Relaxed structures: HfZrCN

Biaxial strain was applied to HfZrCN in the (10-10) plane. Positive strain is tensile. The atoms and the rest of the lattice relaxed, so that the only stress is the imposed one.

HfZrCN (R3m), -1.2% biaxial strain in the (10-10) plane, relaxed in PBEsol (VASP):
{"group": "Cm", "cell": {"a": 5.652, "b": 3.202, "c": 5.556, "beta": 109.68}, "sites": [["C", "2a", 0.4984, 0, 0.4953], ["Hf", "2a", 0.25, 0.5, 0.2515], ["N", "2a", 0.0019, 0, 0.0054], ["Zr", "2a", 0.2498, 0, 0.7478]]}

HfZrCN (R3m), -2.4% biaxial strain in the (10-10) plane, relaxed in PBEsol (VASP):
{"group": "Cm", "cell": {"a": 5.693, "b": 3.163, "c": 5.496, "beta": 109.88}, "sites": [["C", "2a", 0.4984, 0, 0.4955], ["Hf", "2a", 0.2494, 0.5, 0.251], ["N", "2a", 0.0019, 0, 0.0052], ["Zr", "2a", 0.2503, 0, 0.7484]]}

HfZrCN (R3m), -3.6% biaxial strain in the (10-10) plane, relaxed in PBEsol (VASP):
{"group": "Cm", "cell": {"a": 5.738, "b": 3.124, "c": 5.434, "beta": 110.06}, "sites": [["C", "2a", 0.4984, 0, 0.4957], ["Hf", "2a", 0.2489, 0.5, 0.2506], ["N", "2a", 0.0019, 0, 0.0049], ["Zr", "2a", 0.2508, 0, 0.7488]]}

HfZrCN (R3m), -3.6% biaxial strain in the (10-10) plane, other dimensions held, relaxed in PBEsol (VASP):
{"group": "Cm", "cell": {"a": 5.613, "b": 3.124, "c": 5.437, "beta": 110.13}, "sites": [["C", "2a", 0.4985, 0, 0.4957], ["Hf", "2a", 0.2491, 0.5, 0.2505], ["N", "2a", 0.0017, 0, 0.005], ["Zr", "2a", 0.2506, 0, 0.7488]]}
